Relaxed structures: GeSiC2

The Si and Ge atoms of GeSiC2 were arranged in different patterns on the sites that they share. All patterns used one cell of 16 atoms with 8 of these sites, and the atoms and the lattice relaxed.

GeSiC2 (P3m1), P3m1 order with 25% unlike pairs, relaxed in PBEsol (GPAW):
{"group": "P3m1", "cell": {"a": 3.159, "c": 10.358}, "sites": [["C", "1a", 0, 0, 0.2412], ["C", "1b", "1/3", "2/3", 0.499], ["C", "1b", "1/3", "2/3", 0.9995], ["C", "1c", "2/3", "1/3", 0.7588], ["Ge", "1b", "1/3", "2/3", 0.3083], ["Ge", "1c", "2/3", "1/3", 0.5657], ["Si", "1a", 0, 0, 0.0589], ["Si", "1b", "1/3", "2/3", 0.8166]]}

GeSiC2 (P3m1), P3m1 order with 38% unlike pairs, relaxed in PBEsol (GPAW):
{"group": "P3m1", "cell": {"a": 3.16, "c": 20.695}, "sites": [["C", "1a", 0, 0, 0.3747], ["C", "1a", 0, 0, 0.8743], ["C", "1b", "1/3", "2/3", 0.0048], ["C", "1b", "1/3", "2/3", 0.2547], ["C", "1b", "1/3", "2/3", 0.4958], ["C", "1b", "1/3", "2/3", 0.7548], ["C", "1c", "2/3", "1/3", 0.1242], ["C", "1c", "2/3", "1/3", 0.6254], ["Ge", "1a", 0, 0, 0.971], ["Ge", "1b", "1/3", "2/3", 0.5923], ["Ge", "1c", "2/3", "1/3", 0.2209], ["Ge", "1c", "2/3", "1/3", 0.7212], ["Si", "1a", 0, 0, 0.4666], ["Si", "1b", "1/3", "2/3", 0.0956], ["Si", "1b", "1/3", "2/3", 0.3454], ["Si", "1b", "1/3", "2/3", 0.8456]]}

GeSiC2 (P3m1), P3m1 order with 12% unlike pairs, relaxed in PBEsol (GPAW):
{"group": "P3m1", "cell": {"a": 3.159, "c": 20.705}, "sites": [["C", "1a", 0, 0, 0.3719], ["C", "1a", 0, 0, 0.88], ["C", "1b", "1/3", "2/3", 0.0094], ["C", "1b", "1/3", "2/3", 0.251], ["C", "1b", "1/3", "2/3", 0.493], ["C", "1b", "1/3", "2/3", 0.7516], ["C", "1c", "2/3", "1/3", 0.1294], ["C", "1c", "2/3", "1/3", 0.6225], ["Ge", "1a", 0, 0, 0.9759], ["Ge", "1b", "1/3", "2/3", 0.5894], ["Ge", "1b", "1/3", "2/3", 0.847], ["Ge", "1c", "2/3", "1/3", 0.7184], ["Si", "1a", 0, 0, 0.4638], ["Si", "1b", "1/3", "2/3", 0.1001], ["Si", "1b", "1/3", "2/3", 0.3425], ["Si", "1c", "2/3", "1/3", 0.2212]]}
